Trigonal Sr3RuFe2S9 from first principles

Sr3RuFe2S9 was modelled from Sr3RuFe2O9 (P-3m1) by replacing O by S.

PBEsol: plane-wave DFT (GPAW), gave the structure
SCAN+rVV10: meta-GGA DFT (VASP), at the PBEsol geometry
r2SCAN: meta-GGA DFT (VASP), relaxed for itself

Computing times, on virtual CPUs of a shared Intel Xeon server
Method | k-points | One run
PBEsol (GPAW) | 6×6×4 | 5.7 min on 8 CPUs
SCAN+rVV10 (VASP) | 6×6×4 | not given
r2SCAN (VASP) | 6×6×4 | not given
HSE06 (VASP) | 3×3×2 | not given
One run is the wall time to compute the 15-atom cell from scratch, at fixed geometry with those k-points, plus any analysis of its bands, orbitals and charges, which differs between methods.

A machine-learned potential finds that this structure, once disturbed, distorts and gains at least 142 meV per atom. The formation energy's elemental references include the S8 molecule. SCAN+rVV10 is the meta-GGA SCAN with nonlocal correlation for dispersion forces. The density of states is a broadened average over interpolated bands, and can be 20% or more from the value at the Fermi level itself. Bulk Sr3RuFe2S9 was computed with parallel spins. At its relaxed geometry under PBEsol, one antiparallel start ends about 105 meV per magnetic atom higher, and no other order was tried.

The crystal is trigonal, P-3m1 (No. 164), with a = 6.491 Å, c = 8.048 Å. Its sites are S 3e (0, 1/2, 0), 6i (0.3478, 0.1739, 0.338); Fe 2d (2/3, 1/3, 0.140); Sr 1a (0, 0, 0), 2d (1/3, 2/3, 0.347); Ru 1b (0, 0, 1/2).

Property | PBEsol | SCAN+rVV10 | r2SCAN
Formation energy (eV/atom) | −0.834 | n/a | n/a
Spin moment per atom (μB) | 0.34 | 0.73 | 0.78
Volume per atom (Å³) | 19.58 | n/a | n/a
Density of states within 0.4 eV of E_F (states/eV per atom) | 0.87 | 0.56 | 0.54

It has no band gap in PBEsol. PBEsol+DMFT in the program w2dynamics has no result, as it moved more charge than its fixed density allows.